Relaxed structures: Cu3Ni

The amount of Mn in Cu3Ni was varied, by putting it in place of one Cu atom in cells of 32, 16 and 8 atoms. In each cell the atoms and the lattice relaxed.

Mn substituting for Cu in Cu3Ni (Pm-3m), 4.17% Mn, spin-polarized, relaxed in PBEsol (VASP):
{"group": "P4/mmm", "cell": {"a": 7.064, "c": 7.12}, "sites": [["Cu", "1b", 0, 0, 0.5], ["Cu", "1c", 0.5, 0.5, 0], ["Cu", "1d", 0.5, 0.5, 0.5], ["Cu", "2e", 0, 0.5, 0.5], ["Cu", "2f", 0, 0.5, 0], ["Cu", "8s", 0, 0.2514, 0.2529], ["Cu", "8t", 0.2505, 0.5, 0.2493], ["Mn", "1a", 0, 0, 0], ["Ni", "4j", 0.248, 0.248, 0], ["Ni", "4k", 0.2511, 0.2511, 0.5]]}

Mn substituting for Cu in Cu3Ni (Pm-3m), 8.33% Mn, spin-polarized, relaxed in PBEsol (VASP):
{"group": "I4/mmm", "cell": {"a": 7.071, "c": 7.138}, "sites": [["Cu", "2a", 0, 0, 0], ["Cu", "4c", 0, 0.5, 0], ["Cu", "16n", 0, 0.2507, 0.2465], ["Mn", "2b", 0, 0, 0.5], ["Ni", "8h", 0.2469, 0.2469, 0.5]]}

Mn substituting for Cu in Cu3Ni (Pm-3m), 16.7% Mn, spin-polarized, relaxed in PBEsol (VASP):
{"group": "I4/mmm", "cell": {"a": 5.002, "c": 7.221}, "sites": [["Cu", "2a", 0, 0, 0], ["Cu", "8f", 0.25, 0.25, 0.25], ["Mn", "2b", 0, 0, 0.5], ["Ni", "4c", 0, 0.5, 0]]}

Mn substituting for Cu in Cu3Ni (Pm-3m), 16.7% Mn, spin-polarized, relaxed in LAK (VASP):
{"group": "I4/mmm", "cell": {"a": 5.111, "c": 7.486}, "sites": [["Cu", "2a", 0, 0, 0], ["Cu", "8f", 0.25, 0.25, 0.25], ["Mn", "2b", 0, 0, 0.5], ["Ni", "4c", 0, 0.5, 0]]}
